Relaxed structures: PdNiSn4

A uniaxial stress strained PdNiSn4 along [001]. Positive strain is tensile. The atoms and the rest of the lattice relaxed, so that the only stress is the imposed one.

PdNiSn4 (P4/mmm), relaxed in PBEsol (GPAW):
{"group": "P4/mmm", "cell": {"a": 4.445, "c": 6.382}, "sites": [["Ni", "1a", 0, 0, 0], ["Pd", "1d", 0.5, 0.5, 0.5], ["Sn", "4i", 0, 0.5, 0.2411]]}

PdNiSn4 (P4/mmm), relaxed in SOGGA (VASP):
{"group": "P4/mmm", "cell": {"a": 4.429, "c": 6.359}, "sites": [["Ni", "1a", 0, 0, 0], ["Pd", "1d", 0.5, 0.5, 0.5], ["Sn", "4i", 0, 0.5, 0.2413]]}

PdNiSn4 (P4/mmm), relaxed in BLYP (SIESTA):
{"group": "P4/mmm", "cell": {"a": 4.664, "c": 6.645}, "sites": [["Ni", "1a", 0, 0, 0], ["Pd", "1d", 0.5, 0.5, 0.5], ["Sn", "4i", 0, 0.5, 0.2394]]}

PdNiSn4 (P4/mmm), +0.75% uniaxial strain along [001], relaxed in r2SCAN (VASP):
{"group": "P4/mmm", "cell": {"a": 4.464, "c": 6.474}, "sites": [["Ni", "1a", 0, 0, 0], ["Pd", "1d", 0.5, 0.5, 0.5], ["Sn", "4i", 0, 0.5, 0.2408]]}

PdNiSn4 (P4/mmm), +0.75% uniaxial strain along [001], relaxed in PBEsol (GPAW):
{"group": "P4/mmm", "cell": {"a": 4.434, "c": 6.429}, "sites": [["Ni", "1a", 0, 0, 0], ["Pd", "1d", 0.5, 0.5, 0.5], ["Sn", "4i", 0, 0.5, 0.2409]]}

PdNiSn4 (P4/mmm), +0.75% uniaxial strain along [001], relaxed in SOGGA (VASP):
{"group": "P4/mmm", "cell": {"a": 4.419, "c": 6.407}, "sites": [["Ni", "1a", 0, 0, 0], ["Pd", "1d", 0.5, 0.5, 0.5], ["Sn", "4i", 0, 0.5, 0.241]]}

PdNiSn4 (P4/mmm), +0.75% uniaxial strain along [001], relaxed in BLYP (SIESTA):
{"group": "P4/mmm", "cell": {"a": 4.654, "c": 6.695}, "sites": [["Ni", "1a", 0, 0, 0], ["Pd", "1d", 0.5, 0.5, 0.5], ["Sn", "4i", 0, 0.5, 0.239]]}

PdNiSn4 (P4/mmm), +1.5% uniaxial strain along [001], relaxed in r2SCAN (VASP):
{"group": "P4/mmm", "cell": {"a": 4.454, "c": 6.522}, "sites": [["Ni", "1a", 0, 0, 0], ["Pd", "1d", 0.5, 0.5, 0.5], ["Sn", "4i", 0, 0.5, 0.2404]]}

PdNiSn4 (P4/mmm), +1.5% uniaxial strain along [001], relaxed in PBEsol (GPAW):
{"group": "P4/mmm", "cell": {"a": 4.424, "c": 6.477}, "sites": [["Ni", "1a", 0, 0, 0], ["Pd", "1d", 0.5, 0.5, 0.5], ["Sn", "4i", 0, 0.5, 0.2405]]}

PdNiSn4 (P4/mmm), +1.5% uniaxial strain along [001], relaxed in SOGGA (VASP):
{"group": "P4/mmm", "cell": {"a": 4.409, "c": 6.454}, "sites": [["Ni", "1a", 0, 0, 0], ["Pd", "1d", 0.5, 0.5, 0.5], ["Sn", "4i", 0, 0.5, 0.2407]]}

PdNiSn4 (P4/mmm), +1.5% uniaxial strain along [001], relaxed in BLYP (SIESTA):
{"group": "P4/mmm", "cell": {"a": 4.643, "c": 6.745}, "sites": [["Ni", "1a", 0, 0, 0], ["Pd", "1d", 0.5, 0.5, 0.5], ["Sn", "4i", 0, 0.5, 0.2389]]}

PdNiSn4 (P4/mmm), +2.25% uniaxial strain along [001], relaxed in r2SCAN (VASP):
{"group": "P4/mmm", "cell": {"a": 4.444, "c": 6.57}, "sites": [["Ni", "1a", 0, 0, 0], ["Pd", "1d", 0.5, 0.5, 0.5], ["Sn", "4i", 0, 0.5, 0.24]]}

PdNiSn4 (P4/mmm), +2.25% uniaxial strain along [001], relaxed in PBEsol (GPAW):
{"group": "P4/mmm", "cell": {"a": 4.414, "c": 6.525}, "sites": [["Ni", "1a", 0, 0, 0], ["Pd", "1d", 0.5, 0.5, 0.5], ["Sn", "4i", 0, 0.5, 0.2402]]}

PdNiSn4 (P4/mmm), +2.25% uniaxial strain along [001], relaxed in SOGGA (VASP):
{"group": "P4/mmm", "cell": {"a": 4.399, "c": 6.502}, "sites": [["Ni", "1a", 0, 0, 0], ["Pd", "1d", 0.5, 0.5, 0.5], ["Sn", "4i", 0, 0.5, 0.2403]]}

PdNiSn4 (P4/mmm), +2.25% uniaxial strain along [001], relaxed in BLYP (SIESTA):
{"group": "P4/mmm", "cell": {"a": 4.633, "c": 6.795}, "sites": [["Ni", "1a", 0, 0, 0], ["Pd", "1d", 0.5, 0.5, 0.5], ["Sn", "4i", 0, 0.5, 0.2385]]}

PdNiSn4 (P4/mmm), +2.25% uniaxial strain along [001], other dimensions held, relaxed in r2SCAN (VASP):
{"group": "P4/mmm", "cell": {"a": 4.474, "c": 6.57}, "sites": [["Ni", "1a", 0, 0, 0], ["Pd", "1d", 0.5, 0.5, 0.5], ["Sn", "4i", 0, 0.5, 0.2403]]}

PdNiSn4 (P4/mmm), +2.25% uniaxial strain along [001], other dimensions held, relaxed in PBEsol (GPAW):
{"group": "P4/mmm", "cell": {"a": 4.445, "c": 6.525}, "sites": [["Ni", "1a", 0, 0, 0], ["Pd", "1d", 0.5, 0.5, 0.5], ["Sn", "4i", 0, 0.5, 0.2404]]}

PdNiSn4 (P4/mmm), +2.25% uniaxial strain along [001], other dimensions held, relaxed in SOGGA (VASP):
{"group": "P4/mmm", "cell": {"a": 4.429, "c": 6.502}, "sites": [["Ni", "1a", 0, 0, 0], ["Pd", "1d", 0.5, 0.5, 0.5], ["Sn", "4i", 0, 0.5, 0.2406]]}

PdNiSn4 (P4/mmm), +2.25% uniaxial strain along [001], other dimensions held, relaxed in BLYP (SIESTA):
{"group": "P4/mmm", "cell": {"a": 4.664, "c": 6.795}, "sites": [["Ni", "1a", 0, 0, 0], ["Pd", "1d", 0.5, 0.5, 0.5], ["Sn", "4i", 0, 0.5, 0.2386]]}
